Relaxed structures: RhPd2Cu5

In RhPd2Cu5, one Rh atom in 4 was replaced by Zn, Ru or Pt. All runs used one cell of 32 atoms, in which the atoms and the lattice relaxed.

RhPd2Cu5 (Fmmm), relaxed in r2SCAN:
{"group": "Fmmm", "cell": {"a": 5.451, "b": 5.452, "c": 13.703}, "sites": [["Cu", "4b", 0, 0, 0.5], ["Cu", "16j", 0.25, 0.25, 0.1206], ["Pd", "8i", 0, 0, 0.2494], ["Rh", "4a", 0, 0, 0]]}

RhPd2Cu5 (Fmmm), relaxed in PBEsol:
{"group": "Fmmm", "cell": {"a": 5.35, "b": 5.351, "c": 14.007}, "sites": [["Cu", "4b", 0, 0, 0.5], ["Cu", "16j", 0.25, 0.25, 0.1213], ["Pd", "8i", 0, 0, 0.2493], ["Rh", "4a", 0, 0, 0]]}

Zn substituting for Rh in RhPd2Cu5 (Fmmm), 1 in 4, relaxed in r2SCAN:
{"group": "C2/m", "cell": {"a": 10.852, "b": 10.862, "c": 7.403, "beta": 111.49}, "sites": [["Cu", "4g", 0, 0.2509, 0], ["Cu", "4i", 0.2492, 0.5, 0.0006], ["Cu", "8j", 0.0632, 0.1237, 0.7607], ["Cu", "8j", 0.0647, 0.3749, 0.7581], ["Cu", "8j", 0.1833, 0.1234, 0.2394], ["Cu", "8j", 0.1853, 0.3745, 0.2419], ["Pd", "4i", 0.1248, 0, 0.5004], ["Pd", "4i", 0.1253, 0.5, 0.5002], ["Pd", "8j", 0.1254, 0.2497, 0.5017], ["Rh", "2b", 0, 0.5, 0], ["Rh", "4e", 0.25, 0.25, 0], ["Zn", "2a", 0, 0, 0]]}

Zn substituting for Rh in RhPd2Cu5 (Fmmm), 1 in 4, relaxed in PBEsol:
{"group": "C2/m", "cell": {"a": 10.745, "b": 10.753, "c": 7.422, "beta": 111.22}, "sites": [["Cu", "4g", 0, 0.2508, 0], ["Cu", "4i", 0.2494, 0.5, 0.0007], ["Cu", "8j", 0.0631, 0.1239, 0.7596], ["Cu", "8j", 0.0646, 0.3749, 0.7573], ["Cu", "8j", 0.1838, 0.1235, 0.2405], ["Cu", "8j", 0.1855, 0.3744, 0.2427], ["Pd", "4i", 0.1248, 0, 0.5003], ["Pd", "4i", 0.1252, 0.5, 0.4997], ["Pd", "8j", 0.1254, 0.2497, 0.5016], ["Rh", "2b", 0, 0.5, 0], ["Rh", "4e", 0.25, 0.25, 0], ["Zn", "2a", 0, 0, 0]]}

Ru substituting for Rh in RhPd2Cu5 (Fmmm), 1 in 4, spin-polarized, relaxed in r2SCAN:
{"group": "C2/m", "cell": {"a": 10.827, "b": 10.831, "c": 7.468, "beta": 111.25}, "sites": [["Cu", "4g", 0, 0.2506, 0], ["Cu", "4i", 0.2494, 0.5, 0], ["Cu", "8j", 0.0643, 0.3752, 0.758], ["Cu", "8j", 0.065, 0.125, 0.7583], ["Cu", "8j", 0.1855, 0.3754, 0.2422], ["Cu", "8j", 0.1856, 0.1252, 0.2414], ["Pd", "4i", 0.1244, 0, 0.4973], ["Pd", "4i", 0.1248, 0.5, 0.4992], ["Pd", "8j", 0.1253, 0.25, 0.5011], ["Rh", "2b", 0, 0.5, 0], ["Rh", "4e", 0.25, 0.25, 0], ["Ru", "2a", 0, 0, 0]]}

Ru substituting for Rh in RhPd2Cu5 (Fmmm), 1 in 4, spin-polarized, relaxed in PBEsol:
{"group": "C2/m", "cell": {"a": 10.708, "b": 10.71, "c": 7.488, "beta": 110.95}, "sites": [["Cu", "4g", 0, 0.2497, 0], ["Cu", "4i", 0.2497, 0, 0], ["Cu", "8j", 0.0641, 0.3752, 0.7574], ["Cu", "8j", 0.0646, 0.1249, 0.7577], ["Cu", "8j", 0.1855, 0.125, 0.2421], ["Cu", "8j", 0.1856, 0.3753, 0.2427], ["Pd", "4i", 0.1244, 0, 0.4972], ["Pd", "4i", 0.1246, 0.5, 0.4988], ["Pd", "8j", 0.1254, 0.2501, 0.5016], ["Rh", "2b", 0, 0.5, 0], ["Rh", "4e", 0.25, 0.25, 0], ["Ru", "2a", 0, 0, 0]]}

Pt substituting for Rh in RhPd2Cu5 (Fmmm), 1 in 4, relaxed in r2SCAN:
{"group": "C2/m", "cell": {"a": 10.795, "b": 10.798, "c": 7.515, "beta": 111.05}, "sites": [["Cu", "4g", 0, 0.2508, 0], ["Cu", "4i", 0.2492, 0.5, 0.0002], ["Cu", "8j", 0.0647, 0.1257, 0.7569], ["Cu", "8j", 0.0647, 0.375, 0.7583], ["Cu", "8j", 0.1854, 0.3748, 0.2416], ["Cu", "8j", 0.1864, 0.1255, 0.2432], ["Pd", "4i", 0.1245, 0.5, 0.4984], ["Pd", "4i", 0.1253, 0, 0.5006], ["Pd", "8j", 0.1252, 0.2501, 0.5008], ["Pt", "2a", 0, 0, 0], ["Rh", "2b", 0, 0.5, 0], ["Rh", "4e", 0.25, 0.25, 0]]}

Pt substituting for Rh in RhPd2Cu5 (Fmmm), 1 in 4, relaxed in PBEsol:
{"group": "C2/m", "cell": {"a": 10.685, "b": 10.689, "c": 7.533, "beta": 110.77}, "sites": [["Cu", "4g", 0, 0.2508, 0], ["Cu", "4i", 0.2493, 0.5, 0.0002], ["Cu", "8j", 0.0645, 0.1256, 0.7561], ["Cu", "8j", 0.0645, 0.375, 0.7573], ["Cu", "8j", 0.1857, 0.3748, 0.2426], ["Cu", "8j", 0.1866, 0.1255, 0.244], ["Pd", "4i", 0.1245, 0.5, 0.4982], ["Pd", "4i", 0.1251, 0, 0.5001], ["Pd", "8j", 0.1252, 0.2501, 0.501], ["Pt", "2a", 0, 0, 0], ["Rh", "2b", 0, 0.5, 0], ["Rh", "4e", 0.25, 0.25, 0]]}
